Crystal record: Pb4SnS3Se2 (I4mm)

The starting structure is that of Pb4SnS5 (I4/mmm), with 2/5 of the S replaced by Se in one ordered arrangement.

Method
We optimised the atoms and lattice with plane-wave r2SCAN in VASP, keeping the symmetry. We then ran LAK (VASP) on the result. For comparison we relaxed it with PBEsol (VASP) and the machine-learned potential PET-OMat-S.

Computing times, on virtual CPUs of a shared Intel Xeon server
Method | k-points | One run
r2SCAN (VASP) | 6×6×6 | 6.2 min on 1 CPU
PBEsol (VASP) | 6×6×6 | 3.1 min on 1 CPU
LAK (VASP) | 6×6×6 | 24 min on 2 CPUs
PET-OMat-S | n/a | under 1 s on 1 CPU
One run is the wall time to compute the 10-atom cell from scratch, at fixed geometry with those k-points, plus any analysis of its bands, orbitals and charges, which differs between methods.

Spin-orbit coupling is left out of the properties listed below, though the crystal holds Pb. The formation energy's elemental references include the S8 molecule.

Properties
Band gap (eV): r2SCAN gives 0.21, PBEsol gives 0.00, LAK gives 0.37
Formation energy (eV/atom): r2SCAN gives −0.618, PBEsol gives −0.524, PET-OMat-S gives −0.527
Volume per atom (Å³): r2SCAN gives 27.52, PBEsol gives 26.31, PET-OMat-S gives 27.92
Harmonic-mean electron mass (m_e): LAK gives 0.218
Harmonic-mean hole mass (m_e): LAK gives 0.18

The r2SCAN gap is so narrow that the bands may be crossed or inverted.

Stability
At 0 K, PET-OMat-S finds a vibration that is very soft or unstable.

Structure
Tetragonal, I4mm (No. 107), with a = 4.263 Å, c = 30.285 Å
S 2a (0, 0, 0.3016), 2a (0, 0, 0.9040), 2a (0, 0, 0.7039)
Se 2a (0, 0, 0.4996), 2a (0, 0, 0.1022)
Sn 2a (0, 0, 0.9944)
Pb 2a (0, 0, 0.5990), 2a (0, 0, 0.2004), 2a (0, 0, 0.7975), 2a (0, 0, 0.3974)

Sn has 1 S at 2.74 and 5 Se at 3.02 to 3.26 Å.